Tetragonal Ti5WAu2 from first principles

Ti5WAu2 was derived from Ti5VAu2 (P-4m2) by replacing V by W.

Our DFT code relaxed the cell in r2SCAN, with our DFT code's soft PAW datasets, plane waves to 500 eV, Gaussian smearing of 0.1 eV. A copy was also relaxed with the hybrid HSE06 (our DFT code) and PBEsol (our DFT code).

Computing times, on virtual CPUs of a shared AMD EPYC server
Method | k-points | One run
r2SCAN (our DFT code) | 7×7×7 | 58 s on 1 CPU
PBEsol (our DFT code) | 7×7×7 | 38 s on 1 CPU
r2SCAN+D3(BJ)-ATM (our DFT code) | 7×7×7 | 36 s on 1 CPU
mBEEF (VASP) | 7×7×7 | not given
HSE06 (our DFT code) | 6×6×6 | 1.8 min on 4 CPUs
One run is the wall time to compute the 8-atom cell from scratch, at fixed geometry with those k-points, plus any analysis of its bands, orbitals and charges, which differs between methods.

The resistivity is only the part that phonons cause in a perfect, ordered crystal, by the Boltzmann equation with harmonic phonons and no thermal expansion. In tests, half of 74 compounds measured 1.1 to 2 times r2SCAN's value, or 1.2 to 2.1 times PBEsol's, in part from their defects. A quarter measured more, carbides often several times as much, and a few about a third less than was computed. Spin-orbit coupling is left out, and can matter with Au or W: in tests with Ta, W, Re, Ir and Pt, leaving it out put the resistivity 4 to 36% low. The mean over directions is the inverse of the mean conductivity, and is near a polycrystal's value. HSE06 tends to make a metal's bands too wide and its moments too large, so a GGA is often nearer to measurement.

{"space_group": "P-4m2 (No. 115)", "abc_angstrom": [5.055, 5.055, 5.088], "angles": [90, 90, 90], "sites": [["Ti", "1a", 0, 0, 0], ["Ti", "4k", 0.5, 0.2471, 0.2616], ["W", "1d", 0, 0, 0.5], ["Au", "2g", 0, 0.5, 0.2354]]}

At 0 K, r2SCAN finds no imaginary vibration in a supercell of 64 atoms.

Property | r2SCAN | HSE06 | PBEsol
Formation energy (eV/atom) | −0.308 | −0.251 | −0.334
Volume per atom (Å³) | 16.25 | 16.16 | 15.89
Resistivity from phonons at 300 K (mean over directions), in μΩ cm | 62.0 | n/a | 47.7
Bulk modulus (GPa) | n/a | n/a | 176

It has no band gap in r2SCAN, and the states at the Fermi level are mainly Ti d. It has none in HSE06 either.